Relaxed structures: MgAg2GeTe4

Biaxial strain was applied to MgAg2GeTe4 in the (001) plane. Positive strain is tensile. The atoms and the rest of the lattice relaxed, so that the only stress is the imposed one.

MgAg2GeTe4 (I-4), -0.8% biaxial strain in the (001) plane, relaxed in PBEsol (GPAW):
{"group": "I-4", "cell": {"a": 6.251, "c": 12.588}, "sites": [["Ag", "2a", 0, 0, 0], ["Ag", "2d", 0, 0.5, 0.75], ["Ge", "2b", 0, 0, 0.5], ["Mg", "2c", 0, 0.5, 0.25], ["Te", "8g", 0.2369, 0.7549, 0.6208]]}

MgAg2GeTe4 (I-4), -1.6% biaxial strain in the (001) plane, relaxed in PBEsol (GPAW):
{"group": "I-4", "cell": {"a": 6.201, "c": 12.724}, "sites": [["Ag", "2a", 0, 0, 0], ["Ag", "2d", 0, 0.5, 0.75], ["Ge", "2b", 0, 0, 0.5], ["Mg", "2c", 0, 0.5, 0.25], ["Te", "8g", 0.2372, 0.7545, 0.6207]]}

MgAg2GeTe4 (I-4), -2.4% biaxial strain in the (001) plane, relaxed in PBEsol (GPAW):
{"group": "I-4", "cell": {"a": 6.15, "c": 12.859}, "sites": [["Ag", "2a", 0, 0, 0], ["Ag", "2d", 0, 0.5, 0.75], ["Ge", "2b", 0, 0, 0.5], ["Mg", "2c", 0, 0.5, 0.25], ["Te", "8g", 0.2376, 0.7541, 0.6205]]}

MgAg2GeTe4 (I-4), -2.4% biaxial strain in the (001) plane, other dimensions held, relaxed in PBEsol (GPAW):
{"group": "I-4", "cell": {"a": 6.15, "c": 12.45}, "sites": [["Ag", "2a", 0, 0, 0], ["Ag", "2d", 0, 0.5, 0.75], ["Ge", "2b", 0, 0, 0.5], ["Mg", "2c", 0, 0.5, 0.25], ["Te", "8g", 0.2382, 0.7548, 0.6212]]}
